Relaxed structures: Ti4N3

A uniaxial stress strained Ti4N3 along [010]. Positive strain is tensile. The atoms and the rest of the lattice relaxed, so that the only stress is the imposed one.

Ti4N3 (Cmmm), relaxed in HSEsol:
{"group": "Cmmm", "cell": {"a": 5.879, "b": 8.292, "c": 2.97}, "sites": [["N", "2c", 0, 0.5, 0.5], ["N", "4e", 0.25, 0.25, 0], ["Ti", "4g", 0.2381, 0.5, 0], ["Ti", "4j", 0, 0.2559, 0.5]]}

Ti4N3 (Cmmm), -0.75% uniaxial strain along [010], relaxed in r2SCAN:
{"group": "Cmmm", "cell": {"a": 5.977, "b": 8.342, "c": 3.003}, "sites": [["N", "2c", 0, 0.5, 0.5], ["N", "4e", 0.25, 0.25, 0], ["Ti", "4g", 0.2383, 0.5, 0], ["Ti", "4j", 0, 0.254, 0.5]]}

Ti4N3 (Cmmm), -0.75% uniaxial strain along [010], relaxed in PBEsol:
{"group": "Cmmm", "cell": {"a": 5.929, "b": 8.295, "c": 2.985}, "sites": [["N", "2c", 0, 0.5, 0.5], ["N", "4e", 0.25, 0.25, 0], ["Ti", "4g", 0.2379, 0.5, 0], ["Ti", "4j", 0, 0.2551, 0.5]]}

Ti4N3 (Cmmm), -0.75% uniaxial strain along [010], relaxed in HSE06:
{"group": "Cmmm", "cell": {"a": 5.945, "b": 8.278, "c": 2.993}, "sites": [["N", "2c", 0, 0.5, 0.5], ["N", "4e", 0.25, 0.25, 0], ["Ti", "4g", 0.2367, 0.5, 0], ["Ti", "4j", 0, 0.2545, 0.5]]}

Ti4N3 (Cmmm), -0.75% uniaxial strain along [010], relaxed in HSEsol:
{"group": "Cmmm", "cell": {"a": 5.902, "b": 8.23, "c": 2.973}, "sites": [["N", "2c", 0, 0.5, 0.5], ["N", "4e", 0.25, 0.25, 0], ["Ti", "4g", 0.237, 0.5, 0], ["Ti", "4j", 0, 0.2547, 0.5]]}

Ti4N3 (Cmmm), -1.5% uniaxial strain along [010], relaxed in r2SCAN:
{"group": "Cmmm", "cell": {"a": 6.001, "b": 8.279, "c": 3.007}, "sites": [["N", "2c", 0, 0.5, 0.5], ["N", "4e", 0.25, 0.25, 0], ["Ti", "4g", 0.237, 0.5, 0], ["Ti", "4j", 0, 0.2526, 0.5]]}

Ti4N3 (Cmmm), -1.5% uniaxial strain along [010], relaxed in PBEsol:
{"group": "Cmmm", "cell": {"a": 5.949, "b": 8.232, "c": 2.988}, "sites": [["N", "2c", 0, 0.5, 0.5], ["N", "4e", 0.25, 0.25, 0], ["Ti", "4g", 0.2368, 0.5, 0], ["Ti", "4j", 0, 0.2538, 0.5]]}

Ti4N3 (Cmmm), -1.5% uniaxial strain along [010], relaxed in HSE06:
{"group": "Cmmm", "cell": {"a": 5.971, "b": 8.216, "c": 2.996}, "sites": [["N", "2c", 0, 0.5, 0.5], ["N", "4e", 0.25, 0.25, 0], ["Ti", "4g", 0.2354, 0.5, 0], ["Ti", "4j", 0, 0.2531, 0.5]]}

Ti4N3 (Cmmm), -1.5% uniaxial strain along [010], relaxed in HSEsol:
{"group": "Cmmm", "cell": {"a": 5.927, "b": 8.168, "c": 2.976}, "sites": [["N", "2c", 0, 0.5, 0.5], ["N", "4e", 0.25, 0.25, 0], ["Ti", "4g", 0.2357, 0.5, 0], ["Ti", "4j", 0, 0.2533, 0.5]]}

Ti4N3 (Cmmm), -2.25% uniaxial strain along [010], relaxed in r2SCAN:
{"group": "Cmmm", "cell": {"a": 6.025, "b": 8.216, "c": 3.01}, "sites": [["N", "2c", 0, 0.5, 0.5], ["N", "4e", 0.25, 0.25, 0], ["Ti", "4g", 0.2357, 0.5, 0], ["Ti", "4j", 0, 0.2512, 0.5]]}

Ti4N3 (Cmmm), -2.25% uniaxial strain along [010], relaxed in PBEsol:
{"group": "Cmmm", "cell": {"a": 5.971, "b": 8.169, "c": 2.992}, "sites": [["N", "2c", 0, 0.5, 0.5], ["N", "4e", 0.25, 0.25, 0], ["Ti", "4g", 0.2356, 0.5, 0], ["Ti", "4j", 0, 0.2525, 0.5]]}

Ti4N3 (Cmmm), -2.25% uniaxial strain along [010], relaxed in HSE06:
{"group": "Cmmm", "cell": {"a": 5.996, "b": 8.153, "c": 2.999}, "sites": [["N", "2c", 0, 0.5, 0.5], ["N", "4e", 0.25, 0.25, 0], ["Ti", "4g", 0.2343, 0.5, 0], ["Ti", "4j", 0, 0.2517, 0.5]]}

Ti4N3 (Cmmm), -2.25% uniaxial strain along [010], relaxed in HSEsol:
{"group": "Cmmm", "cell": {"a": 5.952, "b": 8.106, "c": 2.979}, "sites": [["N", "2c", 0, 0.5, 0.5], ["N", "4e", 0.25, 0.25, 0], ["Ti", "4g", 0.2345, 0.5, 0], ["Ti", "4j", 0, 0.2519, 0.5]]}

Ti4N3 (Cmmm), -2.25% uniaxial strain along [010], other dimensions held, relaxed in r2SCAN:
{"group": "Cmmm", "cell": {"a": 5.955, "b": 8.216, "c": 2.999}, "sites": [["N", "2c", 0, 0.5, 0.5], ["N", "4e", 0.25, 0.25, 0], ["Ti", "4g", 0.2377, 0.5, 0], ["Ti", "4j", 0, 0.2519, 0.5]]}

Ti4N3 (Cmmm), -2.25% uniaxial strain along [010], other dimensions held, relaxed in PBEsol:
{"group": "Cmmm", "cell": {"a": 5.911, "b": 8.169, "c": 2.981}, "sites": [["N", "2c", 0, 0.5, 0.5], ["N", "4e", 0.25, 0.25, 0], ["Ti", "4g", 0.2374, 0.5, 0], ["Ti", "4j", 0, 0.253, 0.5]]}

Ti4N3 (Cmmm), -2.25% uniaxial strain along [010], other dimensions held, relaxed in HSE06:
{"group": "Cmmm", "cell": {"a": 5.922, "b": 8.153, "c": 2.99}, "sites": [["N", "2c", 0, 0.5, 0.5], ["N", "4e", 0.25, 0.25, 0], ["Ti", "4g", 0.2361, 0.5, 0], ["Ti", "4j", 0, 0.2523, 0.5]]}

Ti4N3 (Cmmm), -2.25% uniaxial strain along [010], other dimensions held, relaxed in HSEsol:
{"group": "Cmmm", "cell": {"a": 5.879, "b": 8.106, "c": 2.97}, "sites": [["N", "2c", 0, 0.5, 0.5], ["N", "4e", 0.25, 0.25, 0], ["Ti", "4g", 0.2364, 0.5, 0], ["Ti", "4j", 0, 0.2525, 0.5]]}
